Relaxed structures: In2GaAlO6

One point defect at a time was put into In2GaAlO6: O vacancy (next to 1 Ga and 3 In); In vacancy; Ga-on-In antisite. The perfect cell has 30 atoms. Its lattice was held, and the atoms relaxed.

A neutral O vacancy (next to 1 Ga and 3 In) in In2GaAlO6 (P-6m2), 30-atom cell, relaxed in r2SCAN (VASP):
{"group": "P31m", "cell": {"a": 5.703, "c": 11.974}, "sites": [["Al", "3c", 0, 0.3356, 0.9992], ["Ga", "1a", 0, 0, 0.4865], ["Ga", "2b", "1/3", "2/3", 0.5026], ["In", "3c", 0, 0.6643, 0.2429], ["In", "3c", 0, 0.6835, 0.7519], ["O", "1a", 0, 0, 0.3291], ["O", "2b", "1/3", "2/3", 0.3384], ["O", "2b", "1/3", "2/3", 0.6636], ["O", "3c", 0, 0.3355, 0.1567], ["O", "3c", 0, 0.3495, 0.8454], ["O", "3c", 0, 0.6711, 0.0031], ["O", "3c", 0, 0.6763, 0.5043]]}

A neutral In vacancy in In2GaAlO6 (P-6m2), 30-atom cell, spin-polarized, relaxed in r2SCAN (VASP):
{"group": "P31m", "cell": {"a": 5.703, "c": 11.974}, "sites": [["Al", "3c", 0, 0.6705, 0.9984], ["Ga", "3c", 0, 0.3329, 0.5013], ["In", "1a", 0, 0, 0.7588], ["In", "2b", "1/3", "2/3", 0.2443], ["In", "2b", "1/3", "2/3", 0.7489], ["O", "1a", 0, 0, 0.4977], ["O", "1a", 0, 0, 0.9977], ["O", "2b", "1/3", "2/3", 0.514], ["O", "2b", "1/3", "2/3", 0.9923], ["O", "3c", 0, 0.3257, 0.6675], ["O", "3c", 0, 0.3694, 0.3426], ["O", "3c", 0, 0.6276, 0.1466], ["O", "3c", 0, 0.6623, 0.844]]}

A neutral Ga-on-In antisite in In2GaAlO6 (P-6m2), 30-atom cell, relaxed in r2SCAN (VASP):
{"group": "P31m", "cell": {"a": 5.703, "c": 11.974}, "sites": [["Al", "3c", 0, 0.6706, 0.0028], ["Ga", "1a", 0, 0, 0.2456], ["Ga", "3c", 0, 0.3307, 0.497], ["In", "1a", 0, 0, 0.7542], ["In", "2b", "1/3", "2/3", 0.2454], ["In", "2b", "1/3", "2/3", 0.7545], ["O", "1a", 0, 0, 0.5053], ["O", "1a", 0, 0, 0.9964], ["O", "2b", "1/3", "2/3", 0.0063], ["O", "2b", "1/3", "2/3", 0.4931], ["O", "3c", 0, 0.3115, 0.3311], ["O", "3c", 0, 0.3358, 0.6635], ["O", "3c", 0, 0.6644, 0.8456], ["O", "3c", 0, 0.6886, 0.1599]]}
